Relaxed structures: Ta2MoO8

Biaxial strain was applied to Ta2MoO8 in the (100) plane. Positive strain is tensile. The atoms and the rest of the lattice relaxed, so that the only stress is the imposed one.

Ta2MoO8 (Cmm2), unstable to distortion according to a learned potential, relaxed in MS2 (VASP):
{"group": "Cmm2", "cell": {"a": 3.787, "b": 20.612, "c": 3.902}, "sites": [["Mo", "2b", 0, 0.5, 0.041], ["O", "2a", 0, 0, 0.9847], ["O", "2b", 0, 0.5, 0.4809], ["O", "4e", 0, 0.2102, 0.9598], ["O", "4e", 0, 0.3167, 0.4578], ["O", "4e", 0, 0.4089, 0.9683], ["Ta", "4e", 0, 0.3171, 0.9343]]}

Ta2MoO8 (Cmm2), +0.8% biaxial strain in the (100) plane, relaxed in r2SCAN (VASP):
{"group": "Cmm2", "cell": {"a": 3.774, "b": 20.813, "c": 3.927}, "sites": [["Mo", "2b", 0, 0.5, 0.0372], ["O", "2a", 0, 0, 0.9761], ["O", "2b", 0, 0.5, 0.4738], ["O", "4e", 0, 0.2105, 0.962], ["O", "4e", 0, 0.3173, 0.461], ["O", "4e", 0, 0.4092, 0.9685], ["Ta", "4e", 0, 0.3177, 0.9384]]}

Ta2MoO8 (Cmm2), +0.8% biaxial strain in the (100) plane, relaxed in PBEsol (VASP):
{"group": "Cmm2", "cell": {"a": 3.771, "b": 20.799, "c": 3.916}, "sites": [["Mo", "2b", 0, 0.5, 0.0323], ["O", "2a", 0, 0, 0.9749], ["O", "2b", 0, 0.5, 0.473], ["O", "4e", 0, 0.2108, 0.9614], ["O", "4e", 0, 0.3174, 0.4601], ["O", "4e", 0, 0.4091, 0.9674], ["Ta", "4e", 0, 0.3175, 0.9445]]}

Ta2MoO8 (Cmm2), +1.6% biaxial strain in the (100) plane, relaxed in r2SCAN (VASP):
{"group": "Cmm2", "cell": {"a": 3.757, "b": 20.978, "c": 3.958}, "sites": [["Mo", "2b", 0, 0.5, 0.037], ["O", "2a", 0, 0, 0.9708], ["O", "2b", 0, 0.5, 0.4698], ["O", "4e", 0, 0.2106, 0.9645], ["O", "4e", 0, 0.318, 0.4647], ["O", "4e", 0, 0.4093, 0.9706], ["Ta", "4e", 0, 0.3183, 0.9349]]}

Ta2MoO8 (Cmm2), +1.6% biaxial strain in the (100) plane, relaxed in PBEsol (VASP):
{"group": "Cmm2", "cell": {"a": 3.754, "b": 20.964, "c": 3.947}, "sites": [["Mo", "2b", 0, 0.5, 0.0328], ["O", "2a", 0, 0, 0.9702], ["O", "2b", 0, 0.5, 0.4694], ["O", "4e", 0, 0.2111, 0.9642], ["O", "4e", 0, 0.3181, 0.4635], ["O", "4e", 0, 0.4093, 0.9699], ["Ta", "4e", 0, 0.3181, 0.9398]]}

Ta2MoO8 (Cmm2), +2.4% biaxial strain in the (100) plane, relaxed in r2SCAN (VASP):
{"group": "Cmm2", "cell": {"a": 3.74, "b": 21.143, "c": 3.989}, "sites": [["Mo", "2b", 0, 0.5, 0.0364], ["O", "2a", 0, 0, 0.9649], ["O", "2b", 0, 0.5, 0.4652], ["O", "4e", 0, 0.2107, 0.9669], ["O", "4e", 0, 0.3187, 0.4687], ["O", "4e", 0, 0.4095, 0.9721], ["Ta", "4e", 0, 0.3189, 0.9324]]}

Ta2MoO8 (Cmm2), +2.4% biaxial strain in the (100) plane, relaxed in PBEsol (VASP):
{"group": "Cmm2", "cell": {"a": 3.737, "b": 21.129, "c": 3.978}, "sites": [["Mo", "2b", 0, 0.5, 0.0328], ["O", "2a", 0, 0, 0.9649], ["O", "2b", 0, 0.5, 0.4653], ["O", "4e", 0, 0.2112, 0.9665], ["O", "4e", 0, 0.3188, 0.4673], ["O", "4e", 0, 0.4095, 0.9716], ["Ta", "4e", 0, 0.3187, 0.9366]]}

Ta2MoO8 (Cmm2), +2.4% biaxial strain in the (100) plane, relaxed in MS2 (VASP):
{"group": "Cmm2", "cell": {"a": 3.735, "b": 21.108, "c": 3.995}, "sites": [["Mo", "2b", 0, 0.5, 0.0387], ["O", "2a", 0, 0, 0.9668], ["O", "2b", 0, 0.5, 0.467], ["O", "4e", 0, 0.2108, 0.9666], ["O", "4e", 0, 0.3189, 0.4695], ["O", "4e", 0, 0.4094, 0.9729], ["Ta", "4e", 0, 0.3189, 0.9283]]}

Ta2MoO8 (Cmm2), +2.4% biaxial strain in the (100) plane, other dimensions held, relaxed in r2SCAN (VASP):
{"group": "Cmm2", "cell": {"a": 3.792, "b": 21.143, "c": 3.989}, "sites": [["Mo", "2b", 0, 0.5, 0.965], ["O", "2a", 0, 0, 0.0282], ["O", "2b", 0, 0.5, 0.5358], ["O", "4e", 0, 0.2104, 0.0344], ["O", "4e", 0, 0.3179, 0.5311], ["O", "4e", 0, 0.4092, 0.029], ["Ta", "4e", 0, 0.3183, 0.0675]]}

Ta2MoO8 (Cmm2), +2.4% biaxial strain in the (100) plane, other dimensions held, relaxed in PBEsol (VASP):
{"group": "Cmm2", "cell": {"a": 3.789, "b": 21.129, "c": 3.978}, "sites": [["Mo", "2b", 0, 0.5, 0.0313], ["O", "2a", 0, 0, 0.9716], ["O", "2b", 0, 0.5, 0.4643], ["O", "4e", 0, 0.2108, 0.9653], ["O", "4e", 0, 0.318, 0.4674], ["O", "4e", 0, 0.4092, 0.9705], ["Ta", "4e", 0, 0.318, 0.9367]]}
